Monoclinic Ge3Hf3N8 from first principles

Ge3Hf3N8 was modelled from Ge3Si3N8 (Pm; itself made from Si3N4 by substitution) by replacing Si by Hf.

Method
PBEsol: plane-wave DFT (our DFT code), gave the structure
PBE0@PBE: hybrid DFT (GPAW), at the PBEsol geometry
PET-OMat-S: machine-learned potential, relaxed for itself
r2SCAN: meta-GGA DFT (our DFT code), at the PBEsol geometry

Computing times, on virtual CPUs of a shared Intel Xeon (Granite Rapids) server
Method | k-points | One run
PBEsol (our DFT code) | 4×8×4 | 3.5 min on 2 CPUs
r2SCAN (our DFT code) | 4×8×4 | 13 min on 2 CPUs
PBE0@PBE (GPAW) | 2×5×2 | not given
PET-OMat-S | n/a | 1 s on 1 CPU
One run is the wall time to compute the 14-atom cell from scratch, at fixed geometry with those k-points, plus any analysis of its bands, orbitals and charges, which differs between methods.

Structure
Monoclinic, Pm (No. 6), with a = 8.274 Å, b = 3.255 Å, c = 8.315 Å, β = 115.8°
N 1a (0.639, 0, 0.308), 1b (0.344, 1/2, 0.690), 1a (0.688, 0, 0.682), 1b (0.009, 1/2, 0.661), 1b (0.723, 1/2, 0.039), 1a (0.286, 0, 0.977), 1b (0.318, 1/2, 0.298), 1a (0.989, 0, 0.349)
Hf 1a (0.853, 0, 0.561), 1b (0.611, 1/2, 0.766), 1b (0.153, 1/2, 0.431)
Ge 1b (0.241, 1/2, 0.846), 1a (0.393, 0, 0.228), 1a (0.753, 0, 0.163)

Ge has 4 N at 1.83 to 1.92 Å.

Properties
Band gap (eV): PBEsol gives 1.69, PBE0@PBE gives 3.66, r2SCAN gives 2.14
Formation energy (eV/atom): PBEsol gives −0.770, PET-OMat-S gives −0.772
Volume per atom (Å³): PBEsol gives 14.40, PET-OMat-S gives 14.77
Harmonic-mean electron mass (m_e): PBEsol gives 0.412

In PBEsol the gap is direct; the valence edge is mainly N p. In VASP, PBEsol gives a formation energy of −0.840 eV/atom.

Stability
At 0 K, PET-OMat-S finds it unstable, with imaginary vibration at the zone centre (down to 100i cm⁻¹).